Relaxed structures: Y2Pd4InGe3

In Y2Pd4InGe3, one Y atom in 6 was replaced by La or Ta. All runs used one cell of 30 atoms, in which the atoms and the lattice relaxed.

Y2Pd4InGe3 (C222), relaxed in r2SCAN:
{"group": "C222", "cell": {"a": 5.828, "b": 5.869, "c": 11.055}, "sites": [["Ge", "2d", 0, 0, 0.5], ["Ge", "4k", 0.25, 0.25, 0.8697], ["In", "2c", 0, 0.5, 0.5], ["Pd", "2a", 0, 0, 0], ["Pd", "2b", 0, 0.5, 0], ["Pd", "4k", 0.25, 0.25, 0.6518], ["Y", "4k", 0.25, 0.25, 0.2372]]}

Y2Pd4InGe3 (C222), relaxed in PBEsol:
{"group": "C222", "cell": {"a": 5.785, "b": 5.808, "c": 11.016}, "sites": [["Ge", "2d", 0, 0, 0.5], ["Ge", "4k", 0.25, 0.25, 0.8694], ["In", "2c", 0, 0.5, 0.5], ["Pd", "2a", 0, 0, 0], ["Pd", "2b", 0, 0.5, 0], ["Pd", "4k", 0.25, 0.25, 0.6521], ["Y", "4k", 0.25, 0.25, 0.2373]]}

Y2Pd4InGe3 (C222), relaxed in r2SCAN+D3(BJ)-ATM:
{"group": "C222", "cell": {"a": 5.805, "b": 5.831, "c": 11.053}, "sites": [["Ge", "2d", 0, 0, 0.5], ["Ge", "4k", 0.25, 0.25, 0.8694], ["In", "2c", 0, 0.5, 0.5], ["Pd", "2a", 0, 0, 0], ["Pd", "2b", 0, 0.5, 0], ["Pd", "4k", 0.25, 0.25, 0.6521], ["Y", "4k", 0.25, 0.25, 0.2377]]}

Y2Pd4InGe3 (C222), relaxed in HSE06:
{"group": "C222", "cell": {"a": 5.82, "b": 5.879, "c": 11.041}, "sites": [["Ge", "2d", 0, 0, 0.5], ["Ge", "4k", 0.25, 0.25, 0.8706], ["In", "2c", 0, 0.5, 0.5], ["Pd", "2a", 0, 0, 0], ["Pd", "2b", 0, 0.5, 0], ["Pd", "4k", 0.25, 0.25, 0.6522], ["Y", "4k", 0.25, 0.25, 0.2374]]}

La substituting for Y in Y2Pd4InGe3 (C222), 1 in 6, relaxed in r2SCAN:
30
Lattice="4.1528 4.1445 0 -4.2108 8.3472 0 0 0 11.0077" pbc="T T T"
Ge 2.067 4.154 1.392
Ge -2.107 8.328 1.416
Ge 2.03 8.327 1.416
Y -0.04 6.238 2.598
Y -0.037 10.417 2.598
La -0.01 2.082 2.692
Pd 2.067 4.154 3.842
Pd -2.041 8.309 3.843
Pd 1.963 8.347 3.843
Ge -0.03 4.168 5.507
In 2.034 6.244 5.517
In -2.115 6.256 5.52
Ge -4.2 8.343 5.507
In -2.112 10.412 5.517
Ge -0.039 8.328 5.574
Pd -0.01 2.082 7.15
Pd -0.037 6.218 7.172
Pd -0.041 10.438 7.172
Y 2.067 4.154 8.417
Y -2.12 8.344 8.393
Y 2.043 8.312 8.393
Ge -0.01 2.082 9.571
Ge -0.037 6.247 9.572
Ge -0.04 10.408 9.572
Pd -0.029 4.171 10.991
Pd 2.047 6.241 10.983
Pd -2.115 6.256 11.003
Pd -4.201 8.34 10.991
Pd -0.039 8.328 10.991
Pd -2.125 10.415 10.983

La substituting for Y in Y2Pd4InGe3 (C222), 1 in 6, relaxed in PBEsol:
30
Lattice="4.1161 4.1086 0 -4.1519 8.2531 0 0 0 10.9931" pbc="T T T"
Ge 2.052 4.115 1.399
Ge -2.072 8.242 1.42
Ge 2.025 8.241 1.42
Y -0.03 6.17 2.595
Y -0.018 10.312 2.595
La -0.006 2.06 2.693
Pd 2.052 4.115 3.827
Pd -1.996 8.219 3.83
Pd 1.948 8.263 3.83
Ge -0.024 4.122 5.489
In -2.082 6.187 5.514
In 2.026 6.182 5.507
Ge -4.14 8.251 5.489
In -2.074 10.3 5.507
Ge -0.024 8.241 5.576
Pd -0.006 2.06 7.15
Pd -0.023 6.147 7.17
Pd -0.025 10.336 7.17
Y 2.052 4.115 8.403
Y 2.034 8.228 8.381
Y -2.082 8.254 8.381
Ge -0.006 2.06 9.554
Ge -0.026 6.18 9.556
Ge -0.022 10.303 9.556
Pd -0.022 4.125 10.981
Pd -2.082 6.187 10.988
Pd 2.037 6.178 10.971
Pd -4.142 8.249 10.981
Pd -0.024 8.241 10.975
Pd -2.085 10.304 10.971

La substituting for Y in Y2Pd4InGe3 (C222), 1 in 6, relaxed in HSE06:
30
Lattice="4.2552 4.2534 0 -4.2562 8.508 0 0 0 10.6" pbc="T T T"
Pd -2.128 6.381 0.005
Ge 2.127 4.254 1.308
Ge -2.118 8.507 1.32
Ge 2.117 8.508 1.32
Y -0.006 6.37 2.5
Y 0.004 10.645 2.5
La 0 2.127 2.583
Pd 2.127 4.254 3.748
Pd -2.05 8.487 3.739
Pd 2.048 8.528 3.739
Ge -0.013 4.263 5.306
In -2.128 6.381 5.307
In 2.094 6.389 5.314
Ge -4.243 8.499 5.306
In -2.096 10.626 5.314
Ge -0.001 8.508 5.366
Pd 0 2.127 6.83
Pd -0.018 6.356 6.876
Pd 0.017 10.659 6.876
Y 2.127 4.254 8.097
Y -2.126 8.514 8.085
Y 2.124 8.501 8.085
Ge 0 2.127 9.248
Ge -0.013 6.389 9.271
Ge 0.011 10.626 9.271
Pd -0.006 4.262 10.576
Pd 2.12 6.38 10.57
Pd -4.25 8.5 10.576
Pd -0.001 8.508 10.592
Pd -2.122 10.635 10.57

Ta substituting for Y in Y2Pd4InGe3 (C222), 1 in 6, relaxed in r2SCAN:
30
Lattice="4.1101 4.0581 0.0779 -4.0718 8.0774 -0.0733 0.2153 0.0048 11.2236" pbc="T T T"
Pd -2.023 6.097 0.094
Pd 2.026 6.113 0.081
Pd -0.006 8.136 0.244
Ge -1.981 4.054 1.544
Ge -2.161 8.186 1.537
Ge 2.014 4.072 1.62
Ta -0.036 2.057 1.919
Y 0.033 6.138 2.703
Y -0.09 10.197 2.72
Pd 1.073 3.459 3.884
Pd -2.524 8.446 3.944
Pd -1.75 3.896 3.987
In 2.932 5.37 4.675
Ge 0.124 8.17 5.202
In -1.835 6.184 5.434
In 2.319 2.184 5.869
Ge 0.123 4.291 6.033
Ge -3.729 7.938 6.302
Pd 0.358 6.589 7.22
Pd 0.009 2.133 7.311
Pd 0.322 9.626 7.372
Y -1.698 4.15 8.689
Y 2.219 4.089 8.707
Y -1.848 8.058 8.694
Ge 0.16 2.027 9.749
Ge 0.265 6.21 9.747
Ge 0.263 10.055 9.804
Pd 2.198 2.063 11.184
Pd 0.227 4.092 11.162
Pd 4.278 4.05 11.274

Ta substituting for Y in Y2Pd4InGe3 (C222), 1 in 6, relaxed in PBEsol:
30
Lattice="4.0658 4.0295 0.0827 -4.0131 8.0057 -0.0765 0.2254 0.0064 11.1707" pbc="T T T"
Pd -1.989 6.055 0.061
Pd 2.011 6.065 0.076
Pd 0.005 8.075 0.221
Ge -1.962 4.039 1.524
Ge -2.115 8.097 1.545
Ge 1.991 4.04 1.629
Ta -0.057 2.025 1.939
Y 0.044 6.099 2.68
Y -0.078 10.108 2.723
Pd 1.088 3.406 3.871
Pd -1.692 3.878 3.941
Pd -2.524 8.4 3.929
In 2.85 5.355 4.71
Ge 0.167 8.1 5.178
In -1.774 6.144 5.398
In 2.281 2.152 5.878
Ge 0.149 4.258 6.003
Ge -3.666 7.859 6.267
Pd 0.454 6.527 7.177
Pd -0.068 2.113 7.262
Pd 0.355 9.534 7.328
Y -1.807 7.984 8.638
Y 2.205 4.042 8.665
Y -1.645 4.136 8.668
Ge 0.181 2.003 9.687
Ge 0.291 6.17 9.686
Ge 0.272 9.978 9.741
Pd 0.248 4.059 11.116
Pd 2.183 2.042 11.157
Pd 4.242 4.018 11.232

Ta substituting for Y in Y2Pd4InGe3 (C222), 1 in 6, relaxed in r2SCAN+D3(BJ)-ATM:
30
Lattice="4.0922 4.0468 0.08 -4.0508 8.0517 -0.0725 0.2181 0.0075 11.1869" pbc="T T T"
Pd -2.007 6.079 0.092
Pd 2.017 6.096 0.083
Pd -0.004 8.114 0.242
Ge -1.974 4.044 1.54
Ge -2.145 8.16 1.537
Ge 2.007 4.059 1.619
Ta -0.041 2.044 1.92
Y 0.034 6.121 2.7
Y -0.083 10.171 2.72
Pd 1.069 3.447 3.872
Pd -2.503 8.418 3.937
Pd -1.743 3.883 3.975
In 2.911 5.356 4.675
Ge 0.115 8.153 5.177
In -1.818 6.161 5.423
In 2.305 2.184 5.859
Ge 0.131 4.283 6.017
Ge -3.706 7.91 6.28
Pd 0.388 6.574 7.188
Pd -0.01 2.127 7.281
Pd 0.325 9.593 7.349
Y -1.679 4.146 8.662
Y 2.212 4.077 8.675
Y -1.835 8.034 8.66
Ge 0.163 2.02 9.714
Ge 0.274 6.198 9.71
Ge 0.268 10.027 9.771
Pd 2.191 2.06 11.15
Pd 0.231 4.083 11.127
Pd 4.265 4.038 11.238

Ta substituting for Y in Y2Pd4InGe3 (C222), 1 in 6, relaxed in HSE06:
30
Lattice="4.1053 4.0481 0.0871 -4.0855 8.0761 -0.0704 0.2298 0.0156 11.2126" pbc="T T T"
Pd -2.02 6.086 0.118
Pd 2.007 6.102 0.094
Pd -0.026 8.136 0.272
Ge -1.978 4.034 1.545
Ge -2.187 8.2 1.535
Ge 2.006 4.057 1.609
Ta -0.037 2.058 1.902
Y 0.027 6.124 2.701
Y -0.102 10.191 2.719
Pd 1.064 3.457 3.88
Pd -1.764 3.891 3.999
Pd -2.509 8.449 3.952
In 2.944 5.351 4.673
Ge 0.102 8.185 5.205
In -1.843 6.188 5.428
In 2.328 2.202 5.868
Ge 0.12 4.301 6.019
Ge -3.723 7.94 6.319
Pd 0.366 6.609 7.206
Pd 0.022 2.142 7.305
Pd 0.319 9.622 7.381
Y 2.216 4.091 8.715
Y -1.681 4.166 8.685
Y -1.845 8.062 8.698
Ge 0.151 2.023 9.747
Ge 0.272 6.226 9.752
Ge 0.272 10.046 9.816
Pd 2.2 2.069 11.148
Pd 0.229 4.094 11.14
Pd 4.291 4.037 11.274
